Pd3Ni5 (Pm)

The starting structure is that of Ni (P6_3/mmc), with 3/8 of the Ni replaced by Pd in one ordered arrangement.

Structure relaxed by PBEsol in a DFT program. Relaxed separately: the machine-learned potential PET-OMat-S.

Computing times, on virtual CPUs of a shared Intel Xeon (Granite Rapids) server
Method | k-points | One run
PBEsol | 8×13×4 | 69 s on 16 CPUs
PET-OMat-S | n/a | under 1 s on 1 CPU
One run is the wall time to compute the 8-atom cell from scratch, at fixed geometry with those k-points, plus any analysis of its bands, orbitals and charges, which differs between methods.

The density of states is a broadened average over interpolated bands, and can be 20% or more from the value at the Fermi level itself. Bulk Pd3Ni5 was computed with parallel spins. At its relaxed geometry under PBEsol, one antiparallel start ends about 75 meV per magnetic atom higher, and no other order was tried. The k-mesh alone can make changes of about 3% in the density of states, so its trend here is hardly resolved.

Method | Formation energy (eV/atom) | Bulk modulus (GPa) | Density of states within 0.4 eV of E_F (states/eV per atom)
PBEsol | 0.100 | n/a | 1.61
PET-OMat-S | 0.084 | 182 | n/a

At 0 K, PET-OMat-S finds no imaginary vibration in a supercell of 64 atoms. In PBEsol it is unstable against its elements.

The crystal is monoclinic (Pm). Its primitive cell in JSON:
{"lattice_angstrom": [[4.4807, 0.0, -0.0113], [0.0, 2.6145, 0.0], [-0.0212, 0.0, 8.3351]], "species": ["Ni", "Ni", "Ni", "Ni", "Ni", "Pd", "Pd", "Pd"], "fractional": [[0.8378, 0.5, 0.3591], [0.6592, 0.0, 0.1357], [0.3291, 0.0, 0.8901], [0.3289, 0.0, 0.3615], [0.1751, 0.5, 0.1303], [0.826, 0.5, 0.8897], [0.6708, 0.0, 0.6122], [0.1731, 0.5, 0.6214]]}